Relaxed structures: Cu2InAlO4

In Cu2InAlO4, every Al atom was replaced by Sc or Ga. Each began in the structure of Cu2InAlO4, and the atoms and the lattice relaxed within its symmetry.

Cu2InScO4 (P2/m), relaxed in r2SCAN (VASP):
{"group": "P2/m", "cell": {"a": 5.675, "b": 3.268, "c": 6.043, "beta": 107.91}, "sites": [["Cu", "1a", 0, 0, 0], ["Cu", "1e", 0.5, 0.5, 0], ["In", "1f", 0, 0.5, 0.5], ["O", "2m", 0.1127, 0, 0.318], ["O", "2n", 0.4009, 0.5, 0.681], ["Sc", "1g", 0.5, 0, 0.5]]}

Cu2InScO4 (P2/m), relaxed in LDA (GPAW):
{"group": "P2/m", "cell": {"a": 5.579, "b": 3.212, "c": 5.955, "beta": 107.7}, "sites": [["Cu", "1a", 0, 0, 0], ["Cu", "1e", 0.5, 0.5, 0], ["In", "1f", 0, 0.5, 0.5], ["O", "2m", 0.1137, 0, 0.3175], ["O", "2n", 0.402, 0.5, 0.6812], ["Sc", "1g", 0.5, 0, 0.5]]}

Cu2InGaO4 (P2/m), relaxed in r2SCAN (VASP):
{"group": "P2/m", "cell": {"a": 5.469, "b": 3.136, "c": 6.043, "beta": 107.92}, "sites": [["Cu", "1a", 0, 0, 0], ["Cu", "1e", 0.5, 0.5, 0], ["Ga", "1g", 0.5, 0, 0.5], ["In", "1f", 0, 0.5, 0.5], ["O", "2m", 0.1298, 0, 0.3195], ["O", "2n", 0.4129, 0.5, 0.6791]]}

Cu2InScO4 (P2/m), held on the lattice of Cu2InAlO4, relaxed in LDA (GPAW):
{"group": "P2/m", "cell": {"a": 5.347, "b": 3.026, "c": 5.921, "beta": 107.88}, "sites": [["Cu", "1a", 0, 0, 0], ["Cu", "1e", 0.5, 0.5, 0], ["In", "1f", 0, 0.5, 0.5], ["O", "2m", 0.1117, 0, 0.312], ["O", "2n", 0.4055, 0.5, 0.6864], ["Sc", "1g", 0.5, 0, 0.5]]}
